Crystal record: Li5FeGe2O8 (C2)

The starting structure is that of Li5AlSi2O8 (C2), with Al replaced by Fe, and Si replaced by Ge.

Method
VASP relaxed the atoms and the lattice in PBE+U, with PBE PAW potentials (Li_sv, O, Fe_pv, Ge_d), a 520 eV cutoff, Gaussian smearing of 0.05 eV, U = 5.3 eV on Fe d and 4×4×4 k-points along the computed cell's own vectors. r2SCAN was run once at that geometry, with no U, from the same starting spins. The spins are collinear and spin–orbit coupling is left out, so no moment has an orbital part. An atom's moment is the part within a sphere round it, so the atoms' moments needn't add up to the cell's. In a test, such moments on V to Ni lay typically 0.2 to 0.4 μB from measured ordered moments.

Computing times, on virtual CPUs of a shared server
Method | k-points | Work | Runs | Total CPU time
PBE+U (VASP) | 4×4×4 | 1 cell of 16 atoms, relaxed | 2 | 9.4 min
r2SCAN (VASP) | 4×4×4 | 1 cell of 16 atoms, fixed geometry | 1 | 20 min
A total includes any relaxation, mostly from another method's geometry, and further runs for band edges, spin states, other properties or references, whose cells and meshes can differ.

The PBE+U formation energy is against the pure elements, each relaxed by the same method but with no U on Fe. It includes the fitted corrections of Wang et al. (2021) that the Materials Project uses: −0.687 eV for each O and −2.256 eV for each Fe. In a test on known compounds, such values lay typically 0.05 eV per atom from measured enthalpies, and over 0.18 in one case of ten. It doesn't show whether the crystal is stable against other compounds.

Structure
The crystal is monoclinic, C2 (No. 5), with a = 7.585 Å, b = 7.619 Å, c = 6.404 Å, β = 90.2°. These and the sites are of the conventional cell, and the computed one has 16 atoms.

Element | Site | Position | Spin moment in PBE+U (μB) | Spin moment in r2SCAN (μB)
Li | 2a | 0, 0.3322, 0 | 0.00 | 0.00
Li | 2b | 0, 0.6942, 1/2 | 0.00 | 0.00
Li | 2a | 0, 0.6796, 0 | 0.00 | 0.00
Li | 4c | 0.3122, 0.4839, 0.2424 | 0.00 | 0.00
O | 4c | 0.0322, 0.1880, 0.2590 | 0.14 | 0.18
O | 4c | 0.0169, 0.8248, 0.2499 | 0.01 | 0.01
O | 4c | 0.3074, 0.0026, 0.0208 | 0.01 | 0.01
O | 4c | 0.1898, 0.4918, 0.5244 | 0.12 | 0.16
Fe | 2b | 0, 0.3262, 1/2 | 4.23 | 4.04
Ge | 4c | 0.1733, 0.9929, 0.2401 | 0.02 | 0.02

Results
Property | Method and value
Net spin moment of the 16-atom cell | PBE+U gives 5.00 μB, r2SCAN gives 5.00 μB
Formation energy | PBE+U gives −2.228 eV/atom
Volume | PBE+U gives 11.56 Å³ per atom

In PBE+U the state given has parallel spins, and a gap at the computed k-points. Its spins started with sizes of 5 μB on Fe. The crystal was relaxed from a start with parallel spins. No other order was tried, so the true one is left open. The relaxation kept the symmetry of the atoms and their starting spins. Any distortions of under 0.02 Å were then averaged out.